Relaxed structures: Ag2NiSn

Hydrostatic pressure was applied to Ag2NiSn. The atoms and the lattice relaxed at each pressure.

Ag2NiSn (Fm-3m), unstable to distortion according to a learned potential, relaxed in r2SCAN+rVV10 (VASP):
{"group": "Fm-3m", "cell": {"a": 6.417}, "sites": [["Ag", "8c", 0.25, 0.25, 0.25], ["Ni", "4b", 0, 0, 0.5], ["Sn", "4a", 0, 0, 0]]}

Ag2NiSn (Fm-3m), at 3 GPa, relaxed in PBEsol (VASP):
{"group": "Fm-3m", "cell": {"a": 6.34}, "sites": [["Ag", "8c", 0.25, 0.25, 0.25], ["Ni", "4b", 0, 0, 0.5], ["Sn", "4a", 0, 0, 0]]}

Ag2NiSn (Fm-3m), at 3 GPa, relaxed in r2SCAN+rVV10 (VASP):
{"group": "Fm-3m", "cell": {"a": 6.365}, "sites": [["Ag", "8c", 0.25, 0.25, 0.25], ["Ni", "4b", 0, 0, 0.5], ["Sn", "4a", 0, 0, 0]]}

Ag2NiSn (Fm-3m), at 3 GPa, relaxed in LDA (CP2K):
{"group": "Fm-3m", "cell": {"a": 6.291}, "sites": [["Ag", "8c", 0.25, 0.25, 0.25], ["Ni", "4b", 0, 0, 0.5], ["Sn", "4a", 0, 0, 0]]}

Ag2NiSn (Fm-3m), at 6 GPa, relaxed in PBEsol (VASP):
{"group": "Fm-3m", "cell": {"a": 6.296}, "sites": [["Ag", "8c", 0.25, 0.25, 0.25], ["Ni", "4b", 0, 0, 0.5], ["Sn", "4a", 0, 0, 0]]}

Ag2NiSn (Fm-3m), at 6 GPa, relaxed in r2SCAN+rVV10 (VASP):
{"group": "Fm-3m", "cell": {"a": 6.32}, "sites": [["Ag", "8c", 0.25, 0.25, 0.25], ["Ni", "4b", 0, 0, 0.5], ["Sn", "4a", 0, 0, 0]]}

Ag2NiSn (Fm-3m), at 6 GPa, relaxed in LDA (CP2K):
{"group": "Fm-3m", "cell": {"a": 6.25}, "sites": [["Ag", "8c", 0.25, 0.25, 0.25], ["Ni", "4b", 0, 0, 0.5], ["Sn", "4a", 0, 0, 0]]}

Ag2NiSn (Fm-3m), at 12 GPa, relaxed in PBEsol (VASP):
{"group": "Fm-3m", "cell": {"a": 6.22}, "sites": [["Ag", "8c", 0.25, 0.25, 0.25], ["Ni", "4b", 0, 0, 0.5], ["Sn", "4a", 0, 0, 0]]}

Ag2NiSn (Fm-3m), at 12 GPa, relaxed in r2SCAN+rVV10 (VASP):
{"group": "Fm-3m", "cell": {"a": 6.244}, "sites": [["Ag", "8c", 0.25, 0.25, 0.25], ["Ni", "4b", 0, 0, 0.5], ["Sn", "4a", 0, 0, 0]]}

Ag2NiSn (Fm-3m), at 12 GPa, relaxed in LDA (CP2K):
{"group": "Fm-3m", "cell": {"a": 6.18}, "sites": [["Ag", "8c", 0.25, 0.25, 0.25], ["Ni", "4b", 0, 0, 0.5], ["Sn", "4a", 0, 0, 0]]}
